Triclinic InAu2AsS4 from first principles

This crystal was modelled from InAu2AsSe4 (P1) by replacing Se by S. Relaxed with PBEsol (GPAW) in place of PBEsol (our DFT code), this cell has proportions that differ by 2%, so its geometry is uncertain.

How was it computed?
We optimised the atoms and lattice with plane-wave PBEsol in our DFT code. We then ran G0W0@PBE (VASP) and LDA+SOC (GPAW) on the result.

Computing times, on virtual CPUs of a shared AMD EPYC server
Method | k-points | One run
PBEsol (our DFT code) | 5×5×4 | 66 s on 1 CPU
LDA+SOC (GPAW) | 5×5×4 | not given
r2SCAN (our DFT code) | 5×5×4 | 56 s on 1 CPU
HLE17 (VASP) | 5×5×4 | not given
HSE06 (VASP) | 3×3×3 | not given
sX-LDA (VASP) | 3×3×3 | not given
G0W0@PBE (VASP) | 3×3×2 | not given
evGW0@r2SCAN (VASP) | 2×2×2 | not given
One run is the wall time to compute the 8-atom cell from scratch, at fixed geometry with those k-points, plus any analysis of its bands, orbitals and charges, which differs between methods.

The G0W0@PBE k-mesh misses a band edge, which was reached by a step of 0.17 eV along the PBEsol bands. The formation energy's elemental references include the S8 molecule.

What does the calculation predict?
Property | Method and value
Band gap (eV) | PBEsol gives 1.07, G0W0@PBE gives 1.73, LDA+SOC gives 0.96
Formation energy (eV/atom) | PBEsol gives −0.146
Volume per atom (Å³) | PBEsol gives 23.81
Mean static permittivity | PBEsol gives 13.7
Bulk modulus (GPa) | PBEsol gives 17
Harmonic-mean electron mass (m_e) | PBEsol gives 0.483

In PBEsol the gap is indirect. The self-consistent evGW0@r2SCAN in the program VASP gives a band gap of 1.89 eV. r2SCAN in our DFT code disagrees on the harmonic-mean electron mass, giving 0.686 m_e. HLE17 in the program VASP disagrees on the harmonic-mean electron mass, giving 0.647 m_e.

What is known of its stability?
At 0 K, PBEsol finds no imaginary vibration at the zone centre.

Where are the atoms?
The crystal is triclinic (P1). Its primitive cell in extended XYZ format, in Å:
8
Lattice="5.7149 0.046 0.0112 2.6537 5.538 0.2004 0.3135 2.3739 6.1262" pbc="T T T"
As 4.306 3.261 1.717
S 2.982 5.873 5.133
S 3.644 2.673 3.889
S 5.765 4.975 2.223
S 6.128 1.965 1.054
In 4.317 6.749 3.34
Au 5.973 2.429 6.016
Au 1.781 4.099 3.517